Relaxed structures: Pb3Sn3Se4Te2

In Pb3Sn3Se4Te2, every Pb atom was replaced by Ge, Cd or Hg. Each began in the structure of Pb3Sn3Se4Te2, and the atoms and the lattice relaxed within its symmetry.

Ge3Sn3Se4Te2 (C2/m), unstable to distortion according to a learned potential, relaxed in PBEsol (VASP):
{"group": "C2/m", "cell": {"a": 13.123, "b": 5.932, "c": 8.32, "beta": 107.85}, "sites": [["Ge", "2a", 0, 0, 0], ["Ge", "4i", 0.1626, 0.5, 0.3363], ["Se", "2b", 0, 0.5, 0], ["Se", "2d", 0, 0.5, 0.5], ["Se", "4i", 0.1666, 0, 0.3337], ["Sn", "2c", 0, 0, 0.5], ["Sn", "4i", 0.1603, 0.5, 0.8204], ["Te", "4i", 0.1723, 0, 0.8366]]}

Cd3Sn3Se4Te2 (C2/m), unstable to distortion according to a learned potential, relaxed in PBEsol (VASP):
{"group": "C2/m", "cell": {"a": 13.086, "b": 5.959, "c": 8.353, "beta": 107.37}, "sites": [["Cd", "2a", 0, 0, 0], ["Cd", "4i", 0.1627, 0.5, 0.3391], ["Se", "2b", 0, 0.5, 0], ["Se", "2d", 0, 0.5, 0.5], ["Se", "4i", 0.1685, 0, 0.3371], ["Sn", "2c", 0, 0, 0.5], ["Sn", "4i", 0.1598, 0.5, 0.8204], ["Te", "4i", 0.1707, 0, 0.8386]]}

Hg3Sn3Se4Te2 (C2/m), unstable to distortion according to a learned potential, relaxed in PBEsol (VASP):
{"group": "C2/m", "cell": {"a": 13.065, "b": 5.974, "c": 8.375, "beta": 107.1}, "sites": [["Hg", "2a", 0, 0, 0], ["Hg", "4i", 0.1634, 0.5, 0.3363], ["Se", "2b", 0, 0.5, 0], ["Se", "2d", 0, 0.5, 0.5], ["Se", "4i", 0.1692, 0, 0.3383], ["Sn", "2c", 0, 0, 0.5], ["Sn", "4i", 0.1595, 0.5, 0.8184], ["Te", "4i", 0.1697, 0, 0.8399]]}

Hg3Sn3Se4Te2 (C2/m), held on the lattice of Pb3Sn3Se4Te2, relaxed in r2SCAN (VASP):
{"group": "C2/m", "cell": {"a": 13.938, "b": 6.225, "c": 8.811, "beta": 108.65}, "sites": [["Hg", "2a", 0, 0, 0], ["Hg", "4i", 0.1672, 0.5, 0.3484], ["Se", "2b", 0, 0.5, 0], ["Se", "2d", 0, 0.5, 0.5], ["Se", "4i", 0.1765, 0, 0.354], ["Sn", "2c", 0, 0, 0.5], ["Sn", "4i", 0.152, 0.5, 0.8199], ["Te", "4i", 0.1586, 0, 0.8516]]}

Hg3Sn3Se4Te2 (C2/m), held on the lattice of Pb3Sn3Se4Te2, relaxed in PBEsol (VASP):
{"group": "C2/m", "cell": {"a": 13.756, "b": 6.149, "c": 8.703, "beta": 108.64}, "sites": [["Hg", "2a", 0, 0, 0], ["Hg", "4i", 0.1666, 0.5, 0.3387], ["Se", "2b", 0, 0.5, 0], ["Se", "2d", 0, 0.5, 0.5], ["Se", "4i", 0.1745, 0, 0.3475], ["Sn", "2c", 0, 0, 0.5], ["Sn", "4i", 0.1575, 0.5, 0.8155], ["Te", "4i", 0.1643, 0, 0.846]]}
